Trigonal BaCa2RuFe2O9 from first principles

BaCa2RuFe2O9 was modelled from Ba3RuFe2O9 (P-3m1) by replacing 66.7% of the Ba by Ca in an ordered pattern.

How was it computed?
We optimised the atoms and lattice with plane-wave r2SCAN in our DFT code, keeping the symmetry. We then ran the hybrid HSE06 (our DFT code) on the result.

Computing times, on virtual CPUs of a shared AMD EPYC server
Method | k-points | One run
r2SCAN (our DFT code) | 6×6×5 | 2.7 min on 1 CPU
r2SCAN (GPAW) | 6×6×5 | not given
OFR2 (VASP) | 6×6×5 | not given
r2SCAN+rVV10 (our DFT code) | 6×6×5 | 96 s on 1 CPU
HSE06 (our DFT code) | 6×6×5 | 94 s on 12 CPUs
HSEsol (our DFT code) | 6×6×5 | 82 s on 12 CPUs
One run is the wall time to compute the 15-atom cell from scratch, at fixed geometry with those k-points, plus any analysis of its bands, orbitals and charges, which differs between methods.

A machine-learned potential finds that this structure, once disturbed, distorts and gains at least 20 meV per atom. r2SCAN tends to overstate a metal's moments. HSE06 tends to make a metal's bands too wide and its moments too large, so a GGA is often nearer to measurement. The density of states is a broadened average over interpolated bands, and can be 20% or more from the value at the Fermi level itself. Bulk BaCa2RuFe2O9 was computed with parallel spins. At its relaxed geometry under PBEsol, the lower of two antiparallel starts ends about 30 meV per magnetic atom higher, and no other order was tried. That test may not hold for r2SCAN, which finds much larger moments.

Where are the atoms?
The crystal is trigonal (P3m1). Its primitive cell in extended XYZ format, in Å:
15
Lattice="5.4906 0 0 -2.7453 4.755 0 0 0 6.7247" pbc="T T T"
O 2.745 0.032 6.667
O 4.09 2.362 6.667
O 1.4 2.362 6.667
O -1.4 3.978 4.546
O 4.118 0.792 2.231
O 0 1.554 4.546
O 2.745 3.17 2.231
O 1.4 3.978 4.546
O 1.372 0.792 2.231
Fe 0 3.17 5.639
Fe 2.745 1.585 1.069
Ru 0 0 3.357
Ca 0 0 6.613
Ca 2.745 1.585 4.641
Ba 0 3.17 2.236

What is known of its stability?
At 0 K, PBEsol in our DFT code finds it unstable, with imaginary vibration at the zone centre (down to 151i cm⁻¹).

What does the calculation predict?
Property | r2SCAN | HSE06
Formation energy (eV/atom) | −2.149 | n/a
Spin moment per atom (μB) | 0.76 | 0.80
Volume per atom (Å³) | 11.70 | n/a
Density of states within 0.4 eV of E_F (states/eV per atom) | 0.18 | 0.07

It has no band gap in r2SCAN, and the states at the Fermi level are mainly Fe d and O p. It has none in HSE06 or HSEsol either. PBEsol+U in the program VASP disagrees on the density of states within 0.4 eV of E_F, giving 0.52 states/eV per atom. PBEsol in our DFT code disagrees on the density of states within 0.4 eV of E_F, giving 0.41 states/eV per atom. PBEsol+DMFT in the program w2dynamics has no result, as it moved more charge than its fixed density allows.